Tetragonal NaO3 from first principles

This crystal was built from KO3 (I4/mcm) by replacing K by Na.

The geometry is from PBE (VASP, 520 eV cutoff) under symmetry constraints. Values from the machine-learned potential SevenNet-l3i5 follow a separate relaxation.

Computing times, on virtual CPUs of a shared server
Method | k-points | One run
PBE (VASP) | 6×6×6 | 2.5 min on 2 CPUs
SevenNet-l3i5 | n/a | 1.1 s on 1 CPU
One run is the wall time to compute the 16-atom cell from scratch, at fixed geometry with those k-points, plus any analysis of its bands, orbitals and charges, which differs between methods.

The density of states is a broadened average over interpolated bands, and can be 20% or more from the value at the Fermi level itself. The orbitals' densities at the program's own Fermi level add up to more than the PBE density of states. Two such values in three are over 10% too low, and some by half. A review of the runs doubts the density of states, as the average over energy may be far from the value at the Fermi level itself, and can even change the other way.

The crystal is tetragonal (I4/mcm). Its primitive cell in extended XYZ format, in Å:
16
Lattice="-4.1018 4.1018 3.0392 4.1018 -4.1018 3.0392 4.1018 4.1018 -3.0392" pbc="T T T"
O 0.431 2.069 3.039
O 2.069 -0.431 3.039
O 2.032 4.533 0
O 3.67 2.032 0
O 2.324 1.778 0
O 2.324 -1.778 3.039
O 1.778 5.88 0
O 1.778 2.324 3.039
O 2.069 0.431 0
O 3.67 -2.032 3.039
O 0.431 6.134 0
O 2.032 3.67 3.039
Na 0 4.102 1.52
Na 4.102 0 1.52
Na 0 0 1.52
Na 0 0 4.559

Property | Method and value
Formation energy (eV/atom) | PBE gives −0.538, SevenNet-l3i5 gives −0.564
Volume per atom (Å³) | PBE gives 12.78, SevenNet-l3i5 gives 12.78
Bulk modulus (GPa) | SevenNet-l3i5 gives 33
Density of states within 0.4 eV of E_F (states/eV per atom) | PBE gives 0.56

It has no band gap in PBE, and the states at the Fermi level are mainly O p.

At 0 K, SevenNet-l3i5 finds no imaginary vibration at the zone centre.